Relaxed structures: Sn2Si9C

One point defect at a time was put into Sn2Si9C: Si-on-Sn antisite (next to 3 C and 1 Si); Si interstitial. The perfect cell has 36 atoms. Its lattice was held, and the atoms relaxed.

A neutral Si-on-Sn antisite (next to 3 C and 1 Si) in Sn2Si9C (P3m1), 36-atom cell, relaxed in r2SCAN:
{"group": "P31m", "cell": {"a": 6.653, "c": 19.229}, "sites": [["C", "3c", 0, 0.711, 0.479], ["Si", "1a", 0, 0, 0.179], ["Si", "1a", 0, 0, 0.5091], ["Si", "1a", 0, 0, 0.6364], ["Si", "1a", 0, 0, 0.8535], ["Si", "1a", 0, 0, 0.9773], ["Si", "2b", "1/3", "2/3", 0.1854], ["Si", "2b", "1/3", "2/3", 0.6483], ["Si", "2b", "1/3", "2/3", 0.8509], ["Si", "2b", "1/3", "2/3", 0.975], ["Si", "3c", 0, 0.6633, 0.1419], ["Si", "3c", 0, 0.6647, 0.0178], ["Si", "3c", 0, 0.6695, 0.8098], ["Si", "3c", 0, 0.6728, 0.6855], ["Si", "3c", 0, 0.6803, 0.3811], ["Sn", "1a", 0, 0, 0.3117], ["Sn", "2b", "1/3", "2/3", 0.3222], ["Sn", "2b", "1/3", "2/3", 0.5122]]}

A neutral Si-on-Sn antisite (next to 3 C and 1 Si) in Sn2Si9C (P3m1), 36-atom cell, relaxed in PBEsol:
{"group": "P31m", "cell": {"a": 6.634, "c": 19.176}, "sites": [["C", "3c", 0, 0.7116, 0.4798], ["Si", "1a", 0, 0, 0.1781], ["Si", "1a", 0, 0, 0.5093], ["Si", "1a", 0, 0, 0.636], ["Si", "1a", 0, 0, 0.8536], ["Si", "1a", 0, 0, 0.9776], ["Si", "2b", "1/3", "2/3", 0.1857], ["Si", "2b", "1/3", "2/3", 0.6482], ["Si", "2b", "1/3", "2/3", 0.8505], ["Si", "2b", "1/3", "2/3", 0.9747], ["Si", "3c", 0, 0.6624, 0.1418], ["Si", "3c", 0, 0.6642, 0.0176], ["Si", "3c", 0, 0.6697, 0.8096], ["Si", "3c", 0, 0.6734, 0.6853], ["Si", "3c", 0, 0.6815, 0.3819], ["Sn", "1a", 0, 0, 0.3108], ["Sn", "2b", "1/3", "2/3", 0.3224], ["Sn", "2b", "1/3", "2/3", 0.5119]]}

A neutral Si interstitial in Sn2Si9C (P3m1), 36-atom cell, relaxed in r2SCAN:
37
Lattice="-5.7617 -3.3265 0 5.7617 -3.3265 0 0 0 19.2286" pbc="T T T"
Si -3.898 -4.38 0.296
Si 3.784 -4.361 0.344
Si -0.076 -4.38 0.356
Si -3.795 -4.448 2.651
Si 0.001 -4.443 2.725
Si 3.876 -4.411 2.713
Si -3.802 -2.24 3.412
Si 0.063 -2.212 3.446
Si -1.909 -5.545 3.559
Sn -3.62 -2.372 5.948
Sn 0.321 -2.317 6.001
Sn 3.965 -2.328 6.186
Si 0.261 -4.575 7.135
Si -1.649 -1.355 7.154
Si -3.664 -4.438 7.394
C 0.441 -4.733 8.949
C -1.444 -1.654 8.943
C -3.729 -4.147 9.209
Sn -3.419 -2.074 9.834
Sn 5.079 -3.098 9.919
Sn 0.109 -2.834 9.94
Si 2.694 -2.155 10.275
Si 1.691 -5.346 12.418
Si -0.27 -1.976 12.45
Si -2.296 -5.268 12.497
Si -0.267 -4.221 13.189
Si 3.564 -4.2 13.247
Si -4.153 -4.186 13.343
Si -0.174 -4.311 15.577
Si 3.662 -4.299 15.613
Si -4.048 -4.284 15.682
Si -2.086 -5.412 16.39
Si 1.748 -5.394 16.429
Si -0.187 -2.108 16.415
Si -1.983 -5.478 18.75
Si 1.848 -5.461 18.79
Si -0.083 -2.163 18.778

A neutral Si interstitial in Sn2Si9C (P3m1), 36-atom cell, relaxed in PBEsol (doubtful: a reported test of magnetic order or of stability may not show what is said of it):
37
Lattice="-5.7451 -3.3169 0 5.7451 -3.3169 0 0 0 19.1761" pbc="T T T"
Si -3.892 -4.363 0.281
Si 3.768 -4.34 0.341
Si -0.085 -4.363 0.358
Si -3.791 -4.435 2.63
Si -0.018 -4.43 2.723
Si 3.853 -4.388 2.707
Si -3.804 -2.233 3.393
Si 0.052 -2.199 3.427
Si -1.923 -5.523 3.566
Sn -3.594 -2.391 5.924
Sn 0.346 -2.332 5.971
Sn 3.933 -2.332 6.186
Si 0.265 -4.588 7.118
Si -1.623 -1.371 7.137
Si -3.67 -4.43 7.416
C 0.455 -4.757 8.928
C -1.41 -1.662 8.924
C -3.749 -4.139 9.229
Sn -3.373 -2.059 9.81
Sn 5.127 -3.129 9.942
Sn 0.113 -2.87 9.919
Si 2.698 -2.183 10.252
Si 1.678 -5.303 12.366
Si -0.271 -1.926 12.39
Si -2.284 -5.228 12.463
Si -0.266 -4.17 13.135
Si 3.548 -4.162 13.206
Si -4.146 -4.144 13.301
Si -0.175 -4.294 15.517
Si -4.042 -4.266 15.638
Si 3.648 -4.284 15.564
Si -2.083 -5.391 16.332
Si 1.737 -5.37 16.381
Si -0.194 -2.102 16.364
Si -1.979 -5.457 18.686
Si 1.837 -5.437 18.738
Si -0.089 -2.155 18.724
